Relaxed structures from a DFT study of P on F's site in CaF2 (Fm-3m)

They can include metastable forms and reference structures, such as a clean host or a free molecule. Learned potentials proposed many of the starting structures, and made any amorphous part.

A periodic cell (Ca20F39P, charge -2), relaxed in r2SCAN:
60
Lattice="-2.7192 5.4383 8.1575 8.1575 5.4383 2.7192 -8.1575 5.4383 -2.7192" pbc="T T T"
F -4.054 4.082 -1.325
Ca -5.544 5.537 -0.119
Ca -2.735 2.636 0.018
Ca -2.733 8.075 0.044
Ca -0.182 10.642 0.071
Ca -0.02 5.232 0.201
P 1.108 1.825 0.944
F 1.443 6.835 1.211
F -4.167 4.088 1.313
F -1.419 6.666 1.328
F 4.06 4.142 1.355
F -4.109 6.764 1.356
F 4.111 6.787 1.387
F 1.324 9.4 1.387
F -4.069 9.464 1.373
F -1.59 3.862 1.493
F -6.776 6.817 1.51
F -1.403 9.263 1.473
F -6.669 9.516 1.648
F 0.548 4.921 2.311
Ca -2.764 5.374 2.715
Ca 2.69 5.418 2.761
Ca 0.004 8.019 2.758
Ca -5.378 8.109 2.806
Ca -2.755 10.789 2.76
Ca -0.002 2.876 3.012
F 6.259 6.283 3.71
F -1.471 6.734 3.971
F 1.324 9.53 4.017
F -1.381 12.22 3.994
F -4.06 6.745 4.073
F 1.385 6.807 4.066
F 3.934 6.782 4.144
F -1.361 9.528 4.125
F -9.531 9.673 4.096
F -3.979 12.184 4.133
F -4.015 9.421 4.167
F -6.746 9.514 4.18
F -1.422 4.141 4.256
Ca 2.714 8.181 5.373
Ca 0.011 10.901 5.418
Ca 0.078 5.5 5.47
Ca -5.314 10.802 5.505
Ca -2.713 13.564 5.462
Ca -2.542 8.141 5.58
F -0.413 7.63 5.944
F -3.927 6.67 6.66
F 1.547 9.676 6.665
F -1.204 12.434 6.657
F 1.689 6.676 6.783
F 4.096 9.45 6.803
F -6.567 12.218 6.762
F -4.041 9.41 6.866
F -3.907 12.116 6.865
F 1.411 12.266 6.891
F -1.224 9.812 6.958
Ca 0.424 8.193 7.94
Ca 2.764 10.902 8.171
Ca 0.02 13.648 8.158
F 3.978 9.359 9.486

A periodic cell (Ca20F39P), relaxed in r2SCAN:
60
Lattice="-2.7192 5.4383 8.1575 8.1575 5.4383 2.7192 -8.1575 5.4383 -2.7192" pbc="T T T"
F -4.016 4.071 -1.305
P -7.294 6.793 -1.329
F -4.308 6.795 -1.348
Ca -2.625 2.732 0.009
Ca 0.008 5.436 0.033
Ca -2.8 8.1 -0.011
Ca -5.443 5.333 0.087
F -1.371 6.807 1.329
F 1.434 9.329 1.315
F -1.371 9.507 1.266
F -4.039 4.038 1.385
F -1.351 4.084 1.449
F 4.076 4.096 1.36
F -4.096 6.776 1.385
F 1.385 6.798 1.365
F 4.143 6.816 1.409
F -4.032 9.512 1.39
F 1.399 4.293 1.468
F -6.791 6.928 1.617
Ca -2.725 5.479 2.728
Ca 0.022 8.18 2.678
Ca -2.642 10.849 2.734
Ca 2.809 5.508 2.751
Ca -5.378 8.187 2.805
Ca 0.027 3.059 3.045
F -1.309 6.852 3.996
F -9.417 9.362 3.983
F -1.363 12.316 4.043
F -4.047 6.803 4.113
F 4.273 6.803 4.11
F 7.129 6.795 4.08
F 1.44 6.859 4.081
F -6.765 9.535 4.137
F -4.029 9.544 4.116
F -1.325 9.545 4.069
F 1.358 9.515 4.117
F -4.081 12.195 4.067
F -1.45 4.242 4.214
F 1.493 4.234 4.224
Ca -2.686 8.158 5.442
Ca 0.006 10.916 5.43
Ca -2.75 13.508 5.407
Ca 0.075 5.518 5.468
Ca 2.759 8.163 5.454
Ca -5.457 10.872 5.472
F -1.348 6.749 6.599
F -4.071 6.708 6.805
F 1.392 6.849 6.838
F -4.043 9.487 6.817
F -1.362 9.543 6.782
F 1.374 9.548 6.769
F 4.084 9.512 6.777
F -4.15 12.182 6.808
F -1.388 12.199 6.79
F 1.388 12.225 6.883
Ca -2.73 15.989 7.841
Ca -0.028 8.27 8.102
Ca 2.712 10.865 8.143
Ca 0.058 13.542 8.171
F 3.971 9.342 9.385

A periodic cell (Ca20F39P, charge -1, atomic moments summing to 0.5 μB), relaxed in r2SCAN:
60
Lattice="-2.7192 5.4383 8.1575 8.1575 5.4383 2.7192 -8.1575 5.4383 -2.7192" pbc="T T T"
P -6.82 6.853 -1.552
F -4.048 4.051 -1.304
Ca -2.654 2.678 0.019
Ca 0.013 5.452 0.038
Ca -2.794 8.088 0.008
Ca -0.191 10.588 0.016
Ca -5.43 5.346 0.087
F -1.379 6.755 1.318
F -4.044 4.013 1.39
F -1.401 4.048 1.402
F -4.088 6.758 1.399
F 1.404 6.82 1.369
F 4.147 6.804 1.407
F 1.3 9.307 1.381
F -1.47 9.379 1.427
F -4.093 9.493 1.371
F 1.231 4.361 1.557
F -6.771 6.816 1.562
Ca -2.73 5.419 2.72
Ca 2.738 5.459 2.744
Ca -0.016 8.102 2.754
Ca -5.425 8.16 2.775
Ca -2.722 10.857 2.752
Ca 0.001 2.849 2.857
F -1.423 6.78 3.95
F 6.655 6.682 4.057
F -4.079 6.807 4.097
F 1.358 6.793 4.1
F 4.057 6.776 4.114
F -6.793 9.53 4.144
F -4.075 9.521 4.103
F -1.35 9.542 4.11
F 1.349 9.476 4.099
F -9.552 9.578 4.07
F -4.02 12.229 4.096
F -1.357 12.268 4.088
F -1.377 4.139 4.159
F 1.401 4.109 4.2
Ca 2.768 8.144 5.432
Ca -2.691 8.186 5.446
Ca 0 10.931 5.439
Ca -2.714 13.582 5.448
Ca 0.043 5.455 5.484
Ca -5.408 10.856 5.488
F -0.929 7.224 6.316
F 1.496 9.641 6.691
F -3.963 6.711 6.772
F 1.542 6.798 6.814
F -4.051 9.474 6.824
F 4.113 9.512 6.812
F -1.316 9.694 6.847
F -6.695 12.205 6.797
F -4.034 12.195 6.797
F -1.338 12.325 6.806
F 1.366 12.271 6.9
Ca 0.192 8.32 7.971
Ca 2.749 10.908 8.164
Ca 0.008 13.617 8.2
F 3.965 9.384 9.469
F 1.356 9.572 9.504

A periodic cell (Ca39F77P, charge -2), relaxed in r2SCAN:
117
Lattice="-8.1575 5.4383 8.1575 -8.1575 -8.1575 5.4383 8.1575 5.4383 8.1575" pbc="T T T"
Ca -2.775 -0.041 2.735
F -3.845 -3.94 3.925
F -1.344 -1.357 4.083
F -4.085 -1.333 4.111
F -4.091 1.389 4.086
F -1.421 1.367 4.063
F 1.351 1.372 4.209
Ca -2.684 -2.666 5.437
Ca -5.425 0.045 5.419
Ca 0.014 0 5.419
Ca -2.754 2.715 5.473
Ca 2.757 2.669 5.496
P -7.076 -6.319 6.348
F -6.698 -1.228 6.712
F -4.106 -3.992 6.754
F -4.041 -1.335 6.81
F -1.342 -1.346 6.776
F -6.796 1.438 6.794
F -4.077 1.361 6.825
F -1.357 1.351 6.799
F -4.095 4.051 6.8
F 4.069 4.051 6.81
F 1.362 1.331 6.868
F -1.338 4.036 6.857
F 1.357 4.055 6.891
F -7.661 -3.169 7.735
Ca -8.12 -0.081 8.118
Ca -5.49 -2.719 8.183
Ca -2.7 -0.005 8.178
Ca -5.444 2.744 8.164
Ca 0.011 2.689 8.198
Ca -2.641 5.38 8.191
Ca 2.727 5.429 8.179
Ca -8.191 -5.26 8.418
F -4.052 -4.093 9.495
F -9.479 -1.386 9.507
F -4.09 -1.365 9.511
F -1.397 -1.387 9.452
F -9.468 1.266 9.474
F -6.767 1.31 9.503
F -4.058 1.367 9.518
F -6.833 3.961 9.498
F 4.06 4.05 9.513
F -4.073 4.079 9.516
F 1.356 4.082 9.536
F -6.76 -1.331 9.566
F -1.334 1.329 9.561
F 1.356 1.387 9.55
F -9.581 3.843 9.596
F -1.337 4.044 9.567
F -9.619 -4.011 9.691
F -6.675 -4.087 9.765
Ca -5.542 5.578 10.729
Ca -2.717 -2.74 10.835
Ca -10.806 -0.034 10.806
Ca -8.112 -2.712 10.901
Ca -5.406 -0.002 10.879
Ca -8.126 2.664 10.885
Ca -2.707 2.709 10.905
Ca 2.722 2.734 10.883
Ca 0.01 5.424 10.909
Ca 0.145 0.018 11.021
F -1.261 -1.469 12.048
F -11.925 -1.502 12.173
F -9.394 -1.372 12.245
F -4.052 -1.399 12.21
F -9.443 1.334 12.239
F -6.754 1.342 12.235
F -4.055 1.337 12.228
F -6.797 4.087 12.192
F -4.069 4.066 12.217
F 1.39 4.181 12.208
F -4.087 6.789 12.22
F -1.379 6.783 12.232
F 1.346 6.84 12.236
F -6.734 -1.361 12.256
F -1.338 1.336 12.265
F -1.336 4.04 12.272
F 1.488 1.625 12.398
Ca -13.184 0.035 13.334
Ca -2.701 -0.081 13.565
Ca -8.132 -0.016 13.603
Ca -5.431 2.739 13.563
Ca -2.736 5.402 13.571
Ca -0.005 8.152 13.572
Ca -0.025 2.601 13.743
F -1.911 -1.863 14.567
F -12.046 -1.356 14.906
F -9.557 1.345 14.926
F -6.84 1.37 14.934
F -4.164 1.374 14.93
F -6.803 4.07 14.896
F -4.102 4.069 14.946
F -1.409 4.058 14.939
F -1.346 6.735 14.935
F -1.457 9.38 14.886
F 1.318 9.617 14.893
F -9.461 -1.371 14.97
F -6.84 -1.367 14.967
F -4.256 -1.331 14.997
F -1.596 1.188 15.039
F -4.074 6.738 14.959
Ca -10.891 -0.01 16.305
Ca -5.474 0.034 16.306
Ca -8.193 2.703 16.279
Ca -2.718 2.689 16.301
Ca -2.741 8.076 16.312
Ca -0.202 10.655 16.339
Ca -5.472 5.389 16.373
F -6.9 3.993 17.542
F -9.511 1.333 17.64
F -4.03 4.049 17.609
F -4.074 6.765 17.638
F -6.813 1.362 17.661
F -4.109 1.356 17.674
Ca -5.4 2.77 19.01
F -5.855 4.924 19.48

A periodic cell (Ca39F77P), relaxed in r2SCAN:
117
Lattice="-8.1575 5.4383 8.1575 -8.1575 -8.1575 5.4383 8.1575 5.4383 8.1575" pbc="T T T"
F -1.385 -1.342 1.267
Ca -2.664 -0.01 2.737
F -4.063 -4.027 4.036
F -4.055 -1.336 4.071
F -1.34 -1.335 4.059
F -4.072 1.356 4.067
F -1.39 1.453 4.08
F 1.36 1.452 4.328
Ca -5.461 -5.345 5.337
Ca -2.709 -2.702 5.429
Ca -5.432 0 5.426
Ca 0.005 0.033 5.451
Ca -2.748 2.741 5.48
Ca 2.742 2.742 5.509
F -6.74 3.948 6.635
F -9.159 -6.799 6.796
P -7.258 -6.793 6.799
F -4.083 -4.065 6.763
F -6.787 -1.272 6.8
F -4.057 -1.347 6.792
F -1.355 -1.348 6.787
F -4.062 1.34 6.788
F -6.8 1.354 6.768
F -1.362 1.383 6.8
F -4.087 4.09 6.8
F 4.081 4.103 6.829
F -6.795 -3.835 6.89
F 1.354 1.377 6.903
F -1.373 4.104 6.865
F 1.357 4.11 6.866
Ca -5.412 2.66 8.137
Ca -5.413 -2.654 8.173
Ca -8.152 0.002 8.154
Ca -2.697 0.001 8.156
Ca -0.006 2.732 8.186
Ca -8.167 -5.115 8.487
F -6.789 3.845 9.426
F -4.086 -4.083 9.512
F -1.361 -1.377 9.51
F -9.516 -1.305 9.532
F -6.801 -1.345 9.544
F -4.064 -1.336 9.526
F -6.789 1.282 9.514
F -9.525 1.388 9.501
F -4.059 1.353 9.517
F -1.358 1.352 9.527
F -4.079 4.068 9.545
F -1.375 4.085 9.539
F 1.364 4.094 9.533
F 4.089 4.092 9.531
F 1.358 1.363 9.557
F -9.61 -3.913 9.687
F -6.737 -3.937 9.681
Ca -2.743 -2.732 10.833
Ca -8.153 2.717 10.848
Ca -10.876 0.023 10.869
Ca -5.434 0.008 10.887
Ca 0.006 -0.026 10.861
Ca -2.707 2.706 10.883
Ca 2.715 2.744 10.865
Ca -0.013 5.422 10.865
Ca -8.162 -2.629 10.982
Ca -5.456 5.341 10.967
F -4.07 -1.355 12.241
F -1.384 -1.446 12.235
F -12.238 -1.329 12.224
F -4.057 1.341 12.243
F -9.513 1.38 12.225
F -6.798 1.367 12.229
F 1.343 1.39 12.225
F -6.815 4.06 12.248
F -1.355 4.063 12.246
F 1.364 4.079 12.238
F -4.085 6.771 12.243
F -1.387 6.766 12.196
F 1.372 6.766 12.191
F -9.542 -1.321 12.271
F -6.783 -1.323 12.281
F -1.341 1.339 12.251
F -4.064 4.028 12.268
Ca -0.004 8.073 13.489
Ca -10.94 -2.708 13.61
Ca -5.412 -2.705 13.614
Ca -8.171 0.02 13.605
Ca -2.668 0.014 13.574
Ca -5.444 2.699 13.602
Ca 0.009 2.729 13.624
Ca -2.721 5.419 13.596
F -1.45 9.358 14.786
F -6.794 1.345 14.936
F -9.535 1.357 14.93
F -4.072 1.352 14.936
F -6.801 4.079 14.911
F -1.358 6.748 14.938
F -12.448 -1.358 14.951
F -9.579 -1.358 14.954
F -6.777 -1.357 14.954
F -3.928 -1.357 14.955
F -1.389 1.344 15.044
F -4.094 4.076 14.963
F -1.368 4.054 14.964
F -4.075 6.784 14.954
Ca -0.011 10.56 15.99
Ca -10.944 -0.006 16.294
Ca -5.414 -0.009 16.297
Ca -8.161 2.71 16.283
Ca -2.745 2.756 16.323
Ca -5.46 5.439 16.313
Ca -2.743 8.123 16.305
F -9.529 1.34 17.606
F -6.804 1.333 17.605
F -4.081 1.343 17.645
F -6.805 4.065 17.571
F -4.076 4.095 17.668
F -4.091 6.804 17.662
Ca -5.418 2.701 18.961
F -6.785 4.006 20.145

A periodic cell (Ca39F77P, charge +2), relaxed in r2SCAN:
117
Lattice="-8.1575 5.4383 8.1575 -8.1575 -8.1575 5.4383 8.1575 5.4383 8.1575" pbc="T T T"
F -1.381 -1.283 1.342
Ca -2.746 -0.035 2.794
F 1.249 1.328 3.214
F -4.028 -3.976 4.012
F -1.296 1.504 4.015
F -4.08 -1.338 4.089
F -1.353 -1.332 4.077
F -4.061 1.374 4.072
Ca -5.333 -5.223 5.307
Ca -5.447 0.008 5.425
Ca -2.704 -2.7 5.451
Ca -0.079 -0.041 5.476
Ca -2.751 2.748 5.463
Ca 2.806 2.807 5.507
F 1.346 1.385 6.552
F -6.759 3.978 6.691
F -4.087 -4.06 6.79
F -6.859 -3.823 6.84
F -4.07 -1.35 6.794
F -1.369 -1.363 6.82
F -6.802 -1.273 6.787
F -4.059 1.341 6.774
F -6.811 1.359 6.769
F -1.369 1.361 6.774
F -4.089 4.1 6.798
F -1.359 4.095 6.814
F 1.387 4.115 6.831
F 4.096 4.115 6.832
F -8.703 -6.807 6.867
P -6.961 -6.777 6.915
Ca -8.169 0.004 8.148
Ca -5.409 2.619 8.114
Ca 0.001 2.737 8.126
Ca -5.419 -2.647 8.162
Ca -2.715 -0.005 8.168
Ca -8.32 -4.909 8.308
F 1.344 1.365 9.445
F -4.089 -4.083 9.512
F -6.814 -1.4 9.526
F -4.073 -1.356 9.523
F -9.533 -1.289 9.516
F -6.805 1.282 9.514
F -4.062 1.329 9.511
F -1.322 1.333 9.502
F -9.522 1.421 9.513
F -6.761 3.856 9.485
F -3.985 3.982 9.467
F -1.343 4.076 9.493
F 1.362 4.1 9.497
F 4.088 4.107 9.532
F -6.789 -4.088 9.63
F -9.652 -3.865 9.639
F -1.358 -1.366 9.568
Ca -2.644 2.657 10.845
Ca 2.704 2.762 10.826
Ca -0.011 5.44 10.839
Ca -2.735 -2.716 10.863
Ca -10.868 0.037 10.854
Ca -5.457 -0.001 10.869
Ca 0.003 -0.019 10.898
Ca -8.161 2.688 10.882
Ca -5.235 5.08 10.897
Ca -8.163 -2.626 10.972
F -12.249 -1.294 12.235
F -4.09 -1.345 12.224
F -1.337 1.331 12.231
F -9.513 1.38 12.248
F -6.805 1.401 12.243
F -4.101 1.359 12.206
F 1.363 1.385 12.189
F -1.357 4.086 12.206
F 1.362 4.09 12.206
F -1.44 6.773 12.203
F 1.353 6.779 12.194
F -9.539 -1.321 12.257
F -6.798 -1.312 12.273
F -3.989 3.945 12.29
F -6.787 4.157 12.268
F -4.243 6.712 12.251
F -1.378 -1.456 12.365
Ca -2.787 0.071 13.5
Ca -0.018 8.07 13.505
Ca -10.891 -2.708 13.571
Ca -5.414 -2.682 13.615
Ca -8.174 0.027 13.623
Ca -5.476 2.704 13.636
Ca -0.008 2.796 13.555
Ca -2.728 5.427 13.611
F -1.423 9.374 14.843
F -4.119 1.372 14.94
F -1.482 1.365 14.933
F -1.377 6.755 14.947
F -12.469 -1.386 14.972
F -9.592 -1.355 14.953
F -6.756 -1.34 14.954
F -3.846 -1.34 14.959
F -9.549 1.358 14.967
F -6.824 1.368 14.97
F -1.388 4.05 14.951
F -6.846 4.096 14.987
F -4.136 4.112 14.954
F -4.092 6.818 14.963
Ca -0.031 10.506 16.091
Ca -10.934 -0.011 16.312
Ca -5.433 0.013 16.319
Ca -8.175 2.701 16.345
Ca -2.822 2.81 16.317
Ca -5.472 5.452 16.303
Ca -2.749 8.13 16.323
F -9.548 1.338 17.65
F -6.812 1.354 17.658
F -4.112 1.377 17.668
F -6.808 4.081 17.749
F -4.118 4.117 17.682
F -4.106 6.809 17.657
Ca -5.432 2.722 19.037
F -6.83 4.054 20.599

A periodic cell (Ca39F77P, charge +4), relaxed in r2SCAN:
117
Lattice="-8.1575 5.4383 8.1575 -8.1575 -8.1575 5.4383 8.1575 5.4383 8.1575" pbc="T T T"
F -1.383 -1.371 1.347
Ca -2.768 -0.039 2.696
F 1.368 1.398 3.031
F -4.009 -3.984 3.897
F -4.118 -1.366 4.052
F -1.393 -1.365 4.067
F -4.083 1.338 4.064
F -1.35 1.318 4.151
Ca -5.356 -5.34 4.866
Ca -2.718 -2.694 5.376
Ca -5.466 -0.041 5.385
Ca -2.815 2.675 5.481
Ca -0.135 -0.113 5.555
Ca 2.812 2.847 5.584
F 1.344 1.383 6.509
F -4.32 -4.293 6.694
F -1.332 4.027 6.735
F 1.372 4.132 6.701
F -6.787 -5.1 6.806
F -6.815 -1.657 6.773
F -4.088 -1.436 6.788
F -1.424 -1.409 6.831
F -6.808 1.243 6.777
F -4.128 1.294 6.79
F -1.396 1.336 6.816
F -6.829 4.023 6.8
F -4.109 4.038 6.798
F 4.096 4.139 6.826
P -5.668 -5.639 7.922
Ca -2.623 5.317 8.027
Ca -8.172 -0.016 8.137
Ca -5.472 2.659 8.105
Ca 0.006 2.712 8.096
Ca -8.718 -5.326 8.248
Ca -2.738 0.015 8.17
Ca -5.352 -2.54 8.256
F -6.904 -4.255 9.289
F 1.344 1.367 9.436
F 1.334 4.114 9.43
F -4.056 -4.021 9.535
F -9.512 -1.351 9.472
F -6.792 -1.385 9.518
F -1.376 -1.345 9.516
F -9.511 1.36 9.487
F -6.824 1.391 9.511
F -4.103 1.408 9.508
F -1.352 1.357 9.486
F -4.015 4.12 9.473
F -1.337 4.059 9.453
F 4.065 4.109 9.474
F -6.823 4.176 9.508
F -9.686 -3.976 9.594
F -4.074 -1.29 9.553
Ca 2.689 2.81 10.749
Ca -10.819 0.007 10.786
Ca -0.051 0.004 10.829
Ca -2.676 2.664 10.833
Ca -0.047 5.462 10.815
Ca -8.19 -2.663 10.883
Ca -2.703 -2.653 10.912
Ca -5.468 0.059 10.905
Ca -8.219 2.698 10.869
Ca -5.354 4.905 10.986
F -4.298 6.722 12.024
F -9.51 -1.367 12.213
F -6.828 -1.311 12.223
F -4.102 -1.33 12.226
F -1.361 -1.348 12.24
F -9.536 1.352 12.226
F -6.826 1.421 12.245
F -4.105 1.361 12.235
F -1.377 1.358 12.203
F 1.308 1.444 12.203
F -1.417 4.138 12.156
F 1.308 4.105 12.164
F -1.444 6.819 12.242
F 1.316 6.776 12.214
F -12.163 -1.411 12.254
F -4.011 3.939 12.341
F -6.862 4.121 12.335
Ca -0.131 2.836 13.446
Ca -2.765 0.016 13.546
Ca -5.461 -2.644 13.59
Ca -8.199 0.03 13.578
Ca -2.717 5.425 13.628
Ca 0.006 8.109 13.598
Ca -5.468 2.654 13.694
F -9.83 -1.354 14.945
F -1.27 -1.372 14.937
F -6.897 -1.334 14.93
F -1.348 1.454 14.896
F -1.385 4.101 14.915
F -4.085 6.828 14.87
F -1.396 9.483 14.918
F -13.283 -1.324 14.972
F -4.065 -1.339 14.954
F -9.607 1.378 14.958
F -6.854 1.351 14.981
F -4.069 1.356 14.975
F -6.841 4.083 15.014
F -4.126 4.114 14.973
F -1.371 6.783 14.953
Ca -0.111 10.768 16.216
Ca -5.475 -0.02 16.318
Ca -2.816 2.799 16.317
Ca -5.46 5.441 16.304
Ca -2.723 8.146 16.308
Ca -10.73 0.114 16.413
Ca -8.157 2.726 16.359
F -4.1 6.802 17.6
F -6.822 1.339 17.682
F -4.126 1.339 17.666
F -9.497 1.396 17.719
F -6.801 4.086 17.743
F -4.121 4.096 17.711
Ca -5.463 2.647 19.01
F -6.82 4.043 20.503

A periodic cell (Ca39F77P, charge -1, atomic moments summing to 0.5 μB), relaxed in r2SCAN:
117
Lattice="-8.1575 5.4383 8.1575 -8.1575 -8.1575 5.4383 8.1575 5.4383 8.1575" pbc="T T T"
F -1.405 -1.388 1.333
Ca -2.742 0.005 2.721
F -3.988 -4 3.989
F -4.085 -1.337 4.089
F -1.352 -1.348 4.066
F -4.098 1.373 4.09
F -1.42 1.368 4.138
F 1.369 1.351 4.353
Ca -5.292 -5.363 5.293
Ca -2.697 -2.694 5.424
Ca -5.44 0.007 5.445
Ca -0.001 0.003 5.451
Ca -2.751 2.726 5.472
Ca 2.714 2.725 5.458
P -6.803 -6.802 6.794
F -6.801 -3.963 6.801
F -4.041 -4.037 6.765
F -1.365 -1.353 6.796
F -6.794 -1.313 6.797
F -4.074 -1.346 6.793
F -6.797 1.377 6.793
F -4.092 1.365 6.812
F -1.375 1.363 6.818
F -6.829 4.056 6.76
F -4.091 4.086 6.811
F -1.356 4.071 6.824
F 1.345 4.087 6.814
F 4.054 4.088 6.803
F 1.351 1.365 6.907
Ca -5.451 -2.736 8.14
Ca -8.141 0.004 8.157
Ca -2.729 0.002 8.156
Ca -5.451 2.742 8.174
Ca -0.002 2.717 8.171
Ca -2.697 5.436 8.165
Ca -8.307 -5.358 8.297
F -4.093 -4.081 9.502
F -6.797 -1.37 9.519
F -4.091 -1.361 9.503
F -1.376 -1.361 9.493
F -9.506 -1.34 9.511
F -6.795 1.319 9.519
F -9.511 1.365 9.502
F -4.075 1.353 9.517
F -1.368 1.356 9.516
F 1.36 1.37 9.546
F -6.805 3.962 9.509
F -1.344 4.068 9.535
F 1.36 4.083 9.519
F 4.067 4.08 9.51
F -6.83 -4.052 9.556
F -9.608 -4.003 9.607
F -4.04 4.047 9.551
Ca -2.752 -2.722 10.841
Ca -8.162 -2.705 10.897
Ca -10.843 0.013 10.851
Ca -5.442 0 10.867
Ca -0.001 0 10.858
Ca -8.146 2.741 10.864
Ca -2.697 2.7 10.887
Ca 2.724 2.74 10.864
Ca 0.01 5.436 10.878
Ca -5.294 5.368 11.022
F -12.173 -1.357 12.18
F -6.799 -1.354 12.235
F -4.099 -1.366 12.22
F -1.418 -1.367 12.178
F -9.499 -1.348 12.231
F -4.084 1.343 12.228
F -9.488 1.368 12.229
F -6.787 1.354 12.233
F -1.352 1.351 12.243
F 1.387 1.396 12.213
F -1.33 4.074 12.244
F 1.373 4.09 12.236
F -1.343 6.792 12.236
F 1.359 6.797 12.238
F -6.77 4.045 12.254
F -3.989 4.007 12.321
F -4.017 6.801 12.291
Ca -0.15 -2.801 13.453
Ca -5.448 -2.713 13.595
Ca -8.148 0.006 13.592
Ca -2.741 -0.001 13.595
Ca -5.434 2.703 13.605
Ca 0.015 2.702 13.606
Ca -2.686 5.43 13.619
Ca -0.004 8.149 13.573
F -9.503 1.372 14.933
F -6.796 4.071 14.92
F -1.451 9.444 14.861
F -11.963 -1.354 14.95
F -9.413 -1.359 14.955
F -6.798 -1.357 14.954
F -4.182 -1.358 14.954
F -1.634 -1.355 14.958
F -6.797 1.358 14.952
F -4.09 1.365 14.96
F -1.4 1.393 14.982
F -4.08 4.083 14.977
F -1.35 4.078 14.966
F -4.074 6.79 14.958
F -1.35 6.783 14.96
Ca -10.856 0.007 16.304
Ca -5.448 -0.002 16.314
Ca -8.159 2.725 16.297
Ca -2.739 2.735 16.323
Ca -5.447 5.441 16.313
Ca -2.741 8.145 16.306
F -9.515 1.371 17.646
F -6.805 4.078 17.562
F -6.812 1.355 17.654
F -4.102 1.355 17.672
F -4.073 4.09 17.668
F -4.082 6.798 17.653
Ca -5.443 2.718 19.014
F -6.786 4.092 20.114

A periodic cell (Ca39F77P, charge +1, atomic moments summing to 0.6 μB), relaxed in r2SCAN:
117
Lattice="-8.1575 5.4383 8.1575 -8.1575 -8.1575 5.4383 8.1575 5.4383 8.1575" pbc="T T T"
F -1.365 -1.357 1.375
Ca -2.711 0.041 2.721
F 1.35 1.361 3.597
F -4.04 -4.001 4.043
F -4.06 -1.323 4.069
F -1.336 -1.324 4.069
F -4.055 1.391 4.082
F -1.301 1.475 4.097
Ca -5.351 -5.273 5.363
Ca -2.704 -2.691 5.437
Ca -5.436 0.011 5.425
Ca 2.757 2.769 5.444
Ca -0.054 -0.037 5.461
Ca -2.758 2.741 5.48
F 1.349 1.368 6.608
F -4.082 -4.068 6.795
F -6.871 -3.878 6.766
F -4.084 -1.366 6.789
F -1.363 -1.366 6.803
F -6.803 -1.282 6.791
F -4.07 1.339 6.795
F -1.369 1.346 6.803
F -6.803 1.375 6.784
F -6.832 4.069 6.798
F -4.1 4.093 6.818
F -1.353 4.074 6.809
F 1.37 4.088 6.791
F 4.067 4.082 6.792
P -6.796 -6.791 7.283
Ca -5.461 -2.697 8.146
Ca -5.429 2.64 8.134
Ca 0.006 2.722 8.133
Ca -8.488 -5.025 8.188
Ca -8.163 0.014 8.16
Ca -2.722 -0.024 8.164
F -6.881 -4.117 9.538
F -4.112 -4.109 9.492
F -6.816 -1.406 9.52
F -4.094 -1.389 9.508
F -1.365 -1.37 9.529
F -9.537 -1.3 9.519
F -6.794 1.278 9.53
F -4.06 1.299 9.528
F -1.32 1.315 9.511
F -9.517 1.394 9.524
F 1.353 1.367 9.46
F -6.723 3.877 9.524
F -3.931 3.918 9.467
F -1.318 4.058 9.511
F 1.371 4.087 9.496
F 4.097 4.111 9.507
F -9.69 -3.893 9.619
Ca 2.724 2.765 10.838
Ca -8.169 -2.671 10.923
Ca -2.745 -2.727 10.856
Ca -10.869 0.03 10.87
Ca -5.443 -0.025 10.882
Ca 0.006 -0.015 10.912
Ca -2.619 2.611 10.877
Ca -8.143 2.697 10.886
Ca -5.122 5.024 10.922
Ca 0.006 5.444 10.858
F -4.083 -1.381 12.23
F -1.367 -1.408 12.231
F -12.243 -1.306 12.242
F -9.525 -1.338 12.241
F -4.087 1.314 12.235
F -9.509 1.378 12.25
F 1.387 1.384 12.185
F -1.337 4.091 12.209
F 1.38 4.097 12.211
F -4.157 6.691 12.249
F -1.397 6.788 12.23
F 1.35 6.799 12.233
F -6.807 -1.341 12.252
F -1.321 1.32 12.253
F -6.791 1.376 12.253
F -6.734 4.118 12.287
F -3.922 3.889 12.352
Ca -10.848 -2.722 13.578
Ca -5.442 -2.7 13.601
Ca -8.164 0.014 13.614
Ca -2.762 -0.002 13.577
Ca -0.01 2.802 13.553
Ca -2.701 5.44 13.629
Ca -0.016 8.131 13.577
Ca -5.455 2.676 13.654
F -1.519 1.523 14.894
F -1.411 9.468 14.924
F -12.197 -1.435 14.958
F -9.513 -1.362 14.955
F -6.801 -1.347 14.958
F -4.097 -1.342 14.965
F -1.404 -1.283 14.954
F -9.54 1.36 14.966
F -6.829 1.363 14.985
F -4.122 1.368 14.985
F -6.835 4.084 15.003
F -4.135 4.123 14.973
F -1.375 4.115 14.967
F -4.098 6.817 14.957
F -1.371 6.802 14.966
Ca -10.896 -0.024 16.307
Ca -5.46 0.011 16.337
Ca -8.175 2.707 16.349
Ca -2.834 2.828 16.334
Ca -5.473 5.459 16.313
Ca -2.743 8.145 16.321
Ca -0.107 10.73 16.256
F -9.55 1.342 17.672
F -6.828 1.37 17.701
F -4.142 1.39 17.701
F -4.133 4.126 17.705
F -4.095 6.812 17.667
F -6.811 4.083 17.772
Ca -5.456 2.727 19.089
F -6.806 4.086 20.678
